Sr2Ba2Mg2P2BiSb (Cm)

Sr2Ba2Mg2P2BiSb was derived from SrCaMgPSb (Cmc21) by replacing 50% of the Sb by Bi in an ordered pattern, then replacing Ca by Ba.

PBEsol: plane-wave DFT (VASP), gave the structure
HSE06: hybrid DFT (VASP), at the PBEsol geometry
PET-MAD-S 1.6: machine-learned potential, relaxed for itself
r2SCAN: meta-GGA DFT (VASP), relaxed for itself

Computing times, on virtual CPUs of a shared Intel Xeon server
Method | k-points | One run
PBEsol (VASP) | 6×4×6 | 5.6 min on 2 CPUs
r2SCAN (VASP) | 6×4×6 | 2.9 min on 8 CPUs
HSE12 (VASP) | 3×2×3 | 3.5 min on 8 CPUs
HSE06 (VASP) | 4×2×4 | 6.9 min on 16 CPUs
PET-MAD-S 1.6 | n/a | under 1 s on 1 CPU
One run is the wall time to compute the 10-atom cell from scratch, at fixed geometry with those k-points, plus any analysis of its bands, orbitals and charges, which differs between methods. Semilocal runs correct the energies, forces and stresses of HSE06 (VASP) for a coarse k-mesh, and a single run's time leaves them out.

Spin-orbit coupling is left out of the properties listed below, though the crystal holds Bi and Sb. The formation energy's elemental references include orthorhombic P. The HSE06 k-mesh is coarse, which can put its gap about 0.05 eV off.

The crystal is monoclinic (Cm). Its primitive cell in fractional coordinates:
a, b, c = 4.517, 8.418, 8.673 Å; α, β, γ = 90.46°, 74.91°, 90°
Mg 0.3995 0.7115 0.201
Mg 0.6012 0.2159 0.7977
P 0.1728 0.1428 0.6544
P 0.8262 0.6421 0.3475
Ba 0.0503 0.8658 0.8993
Ba 0.9524 0.3693 0.0952
Sr 0.2161 0.4952 0.5679
Sr 0.7828 0.9954 0.4343
Bi 0.4302 0.0627 0.1395
Sb 0.5684 0.5604 0.8632

Property | PBEsol | HSE06 | PET-MAD-S 1.6 | r2SCAN
Band gap (eV) | 0.46 | 1.02 | n/a | 0.79
Formation energy (eV/atom) | −0.937 | n/a | −1.120 | −1.103
Volume per atom (Å³) | 31.84 | n/a | 32.92 | 33.02
Bulk modulus (GPa) | n/a | n/a | 36 | n/a
Harmonic-mean hole mass (m_e) | 0.28 | 0.38 | n/a | 0.38

In PBEsol the gap is direct; the valence edge is mainly Bi p and Sb p.

At 0 K, PET-MAD-S 1.6 finds no imaginary vibration in a supercell of 80 atoms.